Relaxed structures: Mg2Sc2Cu

Films of Mg2Sc2Cu with (110) faces were cut to different thicknesses. Each has the bulk's composition, and bare surfaces. Indices refer to the conventional cell of the ordered crystal (I4/mmm). The in-plane lattice was held at the bulk's, and all atoms relaxed.

Mg2Sc2Cu (I4/mmm), relaxed in r2SCAN:
{"group": "I4/mmm", "cell": {"a": 3.278, "c": 19.241}, "sites": [["Cu", "2a", 0, 0, 0], ["Mg", "4e", 0, 0, 0.1974], ["Sc", "4e", 0, 0, 0.4194]]}

Mg2Sc2Cu (I4/mmm), relaxed in PBEsol:
{"group": "I4/mmm", "cell": {"a": 3.243, "c": 19.246}, "sites": [["Cu", "2a", 0, 0, 0], ["Mg", "4e", 0, 0, 0.1963], ["Sc", "4e", 0, 0, 0.4197]]}

The (110) surface of Mg2Sc2Cu (I4/mmm), 4.6 Å film, relaxed in r2SCAN:
10
Lattice="4.6356 0 0 -2.3178 9.6223 0 0 0 15.2904" pbc="T T F"
Sc 0 1.571 6.536
Sc 2.318 8.052 6.536
Mg 2.318 3.782 6.581
Mg 0 5.84 6.581
Cu 2.318 0 6.71
Cu 0 0 8.58
Mg 0 3.782 8.709
Mg 2.318 5.84 8.709
Sc 2.318 1.571 8.755
Sc 0 8.052 8.755

The (110) surface of Mg2Sc2Cu (I4/mmm), 4.6 Å film, relaxed in PBEsol:
10
Lattice="4.5819 0 0 -2.2909 9.6419 0 0 0 15.2904" pbc="T T F"
Sc 0 1.561 6.543
Sc 2.291 8.081 6.543
Mg 2.291 3.769 6.578
Mg 0 5.873 6.578
Cu 2.291 0 6.722
Cu 0 0 8.568
Sc 2.291 1.561 8.747
Mg 0 3.769 8.713
Mg 2.291 5.873 8.713
Sc 0 8.081 8.747

The (110) surface of Mg2Sc2Cu (I4/mmm), 6.9 Å film, relaxed in r2SCAN:
15
Lattice="4.6356 0 0 -2.3178 9.6223 0 0 0 17.5807" pbc="T T F"
Sc 0 1.548 6.508
Sc 2.318 8.075 6.508
Mg 2.318 3.831 6.554
Mg 0 5.791 6.554
Cu 2.318 0 6.685
Cu 0 0 8.79
Sc 2.318 1.59 8.79
Mg 0 3.748 8.79
Mg 2.318 5.874 8.79
Sc 0 8.032 8.79
Cu 2.318 0 10.896
Mg 2.318 3.831 11.027
Mg 0 5.791 11.027
Sc 0 1.548 11.073
Sc 2.318 8.075 11.073

The (110) surface of Mg2Sc2Cu (I4/mmm), 6.9 Å film, relaxed in PBEsol:
15
Lattice="4.5819 0 0 -2.2909 9.6419 0 0 0 17.5807" pbc="T T F"
Sc 0 1.53 6.525
Sc 2.291 8.111 6.525
Mg 2.291 3.81 6.57
Mg 0 5.832 6.57
Cu 2.291 0 6.709
Cu 0 0 8.79
Sc 2.291 1.588 8.79
Mg 0 3.732 8.79
Mg 2.291 5.91 8.79
Sc 0 8.053 8.79
Cu 2.291 0 10.872
Mg 2.291 3.81 11.011
Mg 0 5.832 11.011
Sc 0 1.53 11.056
Sc 2.291 8.111 11.056

The (110) surface of Mg2Sc2Cu (I4/mmm), 9.2 Å film, relaxed in r2SCAN:
20
Lattice="4.6356 0 0 -2.3178 9.6223 0 0 0 19.8711" pbc="T T F"
Sc 0 1.567 6.473
Mg 2.318 3.827 6.532
Mg 0 5.795 6.532
Sc 2.318 8.055 6.473
Cu 2.318 0 6.683
Cu 0 0 8.602
Sc 2.318 1.56 8.787
Mg 0 3.77 8.782
Mg 2.318 5.852 8.782
Sc 0 8.062 8.787
Sc 0 1.56 11.084
Mg 2.318 3.77 11.089
Mg 0 5.852 11.089
Sc 2.318 8.062 11.084
Cu 2.318 0 11.269
Cu 0 0 13.188
Mg 0 3.827 13.339
Mg 2.318 5.795 13.339
Sc 2.318 1.567 13.398
Sc 0 8.055 13.398

The (110) surface of Mg2Sc2Cu (I4/mmm), 9.2 Å film, relaxed in PBEsol:
20
Lattice="4.5819 0 0 -2.2909 9.6419 0 0 0 19.8711" pbc="T T F"
Sc 0 1.552 6.508
Sc 2.291 8.09 6.508
Mg 2.291 3.807 6.569
Mg 0 5.834 6.569
Cu 2.291 0 6.718
Cu 0 0 8.624
Sc 2.291 1.555 8.799
Mg 0 3.752 8.793
Mg 2.291 5.889 8.793
Sc 0 8.087 8.799
Sc 0 1.555 11.072
Mg 2.291 3.752 11.078
Mg 0 5.889 11.078
Sc 2.291 8.087 11.072
Cu 2.291 0 11.247
Cu 0 0 13.153
Mg 0 3.807 13.302
Mg 2.291 5.834 13.302
Sc 2.291 1.552 13.363
Sc 0 8.09 13.363
